Relaxed structures: In4Se3S

Biaxial strain was applied to In4Se3S in the (0001) plane. Positive strain is tensile. The atoms and the rest of the lattice relaxed, so that the only stress is the imposed one.

In4Se3S (R3m), relaxed in HSE06+D3(BJ) (our DFT code):
{"group": "R3m", "cell": {"a": 3.946, "c": 48.756}, "sites": [["In", "3a", 0, 0, 0.0556], ["In", "3a", 0, 0, 0.5014], ["In", "3a", 0, 0, 0.5581], ["In", "3a", 0, 0, 0.999], ["S", "3a", 0, 0, 0.914], ["Se", "3a", 0, 0, 0.306], ["Se", "3a", 0, 0, 0.4152], ["Se", "3a", 0, 0, 0.8084]]}

In4Se3S (R3m), relaxed in LDA (CP2K):
{"group": "R3m", "cell": {"a": 3.944, "c": 48.748}, "sites": [["In", "3a", 0, 0, 0.0551], ["In", "3a", 0, 0, 0.5018], ["In", "3a", 0, 0, 0.5583], ["In", "3a", 0, 0, 0.9988], ["S", "3a", 0, 0, 0.9145], ["Se", "3a", 0, 0, 0.3056], ["Se", "3a", 0, 0, 0.4151], ["Se", "3a", 0, 0, 0.8086]]}

In4Se3S (R3m), -1% biaxial strain in the (0001) plane, relaxed in r2SCAN+D3(BJ) (our DFT code):
{"group": "R3m", "cell": {"a": 3.945, "c": 50.507}, "sites": [["In", "3a", 0, 0, 0.0547], ["In", "3a", 0, 0, 0.5022], ["In", "3a", 0, 0, 0.5574], ["In", "3a", 0, 0, 0.9996], ["S", "3a", 0, 0, 0.913], ["Se", "3a", 0, 0, 0.3071], ["Se", "3a", 0, 0, 0.4139], ["Se", "3a", 0, 0, 0.8097]]}

In4Se3S (R3m), -1% biaxial strain in the (0001) plane, relaxed in rVV10 (our DFT code):
{"group": "R3m", "cell": {"a": 4.034, "c": 50.076}, "sites": [["In", "3a", 0, 0, 0.0011], ["In", "3a", 0, 0, 0.4418], ["In", "3a", 0, 0, 0.4984], ["In", "3a", 0, 0, 0.9446], ["S", "3a", 0, 0, 0.0858], ["Se", "3a", 0, 0, 0.1916], ["Se", "3a", 0, 0, 0.5847], ["Se", "3a", 0, 0, 0.6943]]}

In4Se3S (R3m), -1% biaxial strain in the (0001) plane, relaxed in HSE06+D3(BJ) (our DFT code):
{"group": "R3m", "cell": {"a": 3.907, "c": 49.095}, "sites": [["In", "3a", 0, 0, 0.0008], ["In", "3a", 0, 0, 0.4421], ["In", "3a", 0, 0, 0.4984], ["In", "3a", 0, 0, 0.9446], ["S", "3a", 0, 0, 0.0859], ["Se", "3a", 0, 0, 0.1917], ["Se", "3a", 0, 0, 0.5847], ["Se", "3a", 0, 0, 0.694]]}

In4Se3S (R3m), -1% biaxial strain in the (0001) plane, relaxed in LDA (CP2K):
{"group": "R3m", "cell": {"a": 3.905, "c": 49.164}, "sites": [["In", "3a", 0, 0, 0.0549], ["In", "3a", 0, 0, 0.502], ["In", "3a", 0, 0, 0.558], ["In", "3a", 0, 0, 0.999], ["S", "3a", 0, 0, 0.9145], ["Se", "3a", 0, 0, 0.3056], ["Se", "3a", 0, 0, 0.415], ["Se", "3a", 0, 0, 0.8086]]}

In4Se3S (R3m), +1% biaxial strain in the (0001) plane, relaxed in r2SCAN+D3(BJ) (our DFT code):
{"group": "R3m", "cell": {"a": 4.025, "c": 49.75}, "sites": [["In", "3a", 0, 0, 0.0551], ["In", "3a", 0, 0, 0.5018], ["In", "3a", 0, 0, 0.5579], ["In", "3a", 0, 0, 0.9991], ["S", "3a", 0, 0, 0.9129], ["Se", "3a", 0, 0, 0.3072], ["Se", "3a", 0, 0, 0.4138], ["Se", "3a", 0, 0, 0.8098]]}

In4Se3S (R3m), +1% biaxial strain in the (0001) plane, relaxed in rVV10 (our DFT code):
{"group": "R3m", "cell": {"a": 4.115, "c": 49.268}, "sites": [["In", "3a", 0, 0, 0.0017], ["In", "3a", 0, 0, 0.4412], ["In", "3a", 0, 0, 0.4989], ["In", "3a", 0, 0, 0.9441], ["S", "3a", 0, 0, 0.0858], ["Se", "3a", 0, 0, 0.1916], ["Se", "3a", 0, 0, 0.5847], ["Se", "3a", 0, 0, 0.6943]]}

In4Se3S (R3m), +1% biaxial strain in the (0001) plane, relaxed in HSE06+D3(BJ) (our DFT code):
{"group": "R3m", "cell": {"a": 3.985, "c": 48.395}, "sites": [["In", "3a", 0, 0, 0.0013], ["In", "3a", 0, 0, 0.4416], ["In", "3a", 0, 0, 0.4988], ["In", "3a", 0, 0, 0.9442], ["S", "3a", 0, 0, 0.0861], ["Se", "3a", 0, 0, 0.1915], ["Se", "3a", 0, 0, 0.5848], ["Se", "3a", 0, 0, 0.6939]]}

In4Se3S (R3m), +1% biaxial strain in the (0001) plane, relaxed in LDA (CP2K):
{"group": "R3m", "cell": {"a": 3.984, "c": 48.311}, "sites": [["In", "3a", 0, 0, 0.0015], ["In", "3a", 0, 0, 0.4414], ["In", "3a", 0, 0, 0.4985], ["In", "3a", 0, 0, 0.9446], ["S", "3a", 0, 0, 0.0855], ["Se", "3a", 0, 0, 0.1915], ["Se", "3a", 0, 0, 0.5849], ["Se", "3a", 0, 0, 0.6944]]}

In4Se3S (R3m), +2% biaxial strain in the (0001) plane, relaxed in r2SCAN+D3(BJ) (our DFT code):
{"group": "R3m", "cell": {"a": 4.065, "c": 49.351}, "sites": [["In", "3a", 0, 0, 0.0554], ["In", "3a", 0, 0, 0.5016], ["In", "3a", 0, 0, 0.5582], ["In", "3a", 0, 0, 0.9989], ["S", "3a", 0, 0, 0.9128], ["Se", "3a", 0, 0, 0.3072], ["Se", "3a", 0, 0, 0.4138], ["Se", "3a", 0, 0, 0.8099]]}

In4Se3S (R3m), +2% biaxial strain in the (0001) plane, relaxed in rVV10 (our DFT code):
{"group": "R3m", "cell": {"a": 4.156, "c": 48.858}, "sites": [["In", "3a", 0, 0, 0.0561], ["In", "3a", 0, 0, 0.5009], ["In", "3a", 0, 0, 0.5591], ["In", "3a", 0, 0, 0.998], ["S", "3a", 0, 0, 0.9141], ["Se", "3a", 0, 0, 0.3057], ["Se", "3a", 0, 0, 0.4153], ["Se", "3a", 0, 0, 0.8085]]}

In4Se3S (R3m), +2% biaxial strain in the (0001) plane, relaxed in HSE06+D3(BJ) (our DFT code):
{"group": "R3m", "cell": {"a": 4.025, "c": 48.031}, "sites": [["In", "3a", 0, 0, 0.056], ["In", "3a", 0, 0, 0.501], ["In", "3a", 0, 0, 0.5586], ["In", "3a", 0, 0, 0.9985], ["S", "3a", 0, 0, 0.9138], ["Se", "3a", 0, 0, 0.3061], ["Se", "3a", 0, 0, 0.4151], ["Se", "3a", 0, 0, 0.8086]]}

In4Se3S (R3m), +2% biaxial strain in the (0001) plane, relaxed in LDA (CP2K):
{"group": "R3m", "cell": {"a": 4.023, "c": 47.868}, "sites": [["In", "3a", 0, 0, 0.0018], ["In", "3a", 0, 0, 0.4411], ["In", "3a", 0, 0, 0.4987], ["In", "3a", 0, 0, 0.9443], ["S", "3a", 0, 0, 0.0855], ["Se", "3a", 0, 0, 0.1915], ["Se", "3a", 0, 0, 0.5848], ["Se", "3a", 0, 0, 0.6945]]}

In4Se3S (R3m), +2% biaxial strain in the (0001) plane, other dimensions held, relaxed in r2SCAN+D3(BJ) (our DFT code):
{"group": "R3m", "cell": {"a": 4.065, "c": 50.131}, "sites": [["In", "3a", 0, 0, 0.055], ["In", "3a", 0, 0, 0.502], ["In", "3a", 0, 0, 0.5578], ["In", "3a", 0, 0, 0.9992], ["S", "3a", 0, 0, 0.9122], ["Se", "3a", 0, 0, 0.3078], ["Se", "3a", 0, 0, 0.4131], ["Se", "3a", 0, 0, 0.8105]]}

In4Se3S (R3m), +2% biaxial strain in the (0001) plane, other dimensions held, relaxed in rVV10 (our DFT code):
{"group": "R3m", "cell": {"a": 4.156, "c": 49.674}, "sites": [["In", "3a", 0, 0, 0.0558], ["In", "3a", 0, 0, 0.5012], ["In", "3a", 0, 0, 0.5587], ["In", "3a", 0, 0, 0.9984], ["S", "3a", 0, 0, 0.9135], ["Se", "3a", 0, 0, 0.3064], ["Se", "3a", 0, 0, 0.4147], ["Se", "3a", 0, 0, 0.8091]]}

In4Se3S (R3m), +2% biaxial strain in the (0001) plane, other dimensions held, relaxed in HSE06+D3(BJ) (our DFT code):
{"group": "R3m", "cell": {"a": 4.025, "c": 48.758}, "sites": [["In", "3a", 0, 0, 0.0557], ["In", "3a", 0, 0, 0.5013], ["In", "3a", 0, 0, 0.5583], ["In", "3a", 0, 0, 0.9988], ["S", "3a", 0, 0, 0.9132], ["Se", "3a", 0, 0, 0.3068], ["Se", "3a", 0, 0, 0.4146], ["Se", "3a", 0, 0, 0.8091]]}

In4Se3S (R3m), +2% biaxial strain in the (0001) plane, other dimensions held, relaxed in LDA (CP2K):
{"group": "R3m", "cell": {"a": 4.023, "c": 48.748}, "sites": [["In", "3a", 0, 0, 0.0014], ["In", "3a", 0, 0, 0.4416], ["In", "3a", 0, 0, 0.4983], ["In", "3a", 0, 0, 0.9448], ["S", "3a", 0, 0, 0.0862], ["Se", "3a", 0, 0, 0.1907], ["Se", "3a", 0, 0, 0.5856], ["Se", "3a", 0, 0, 0.6937]]}
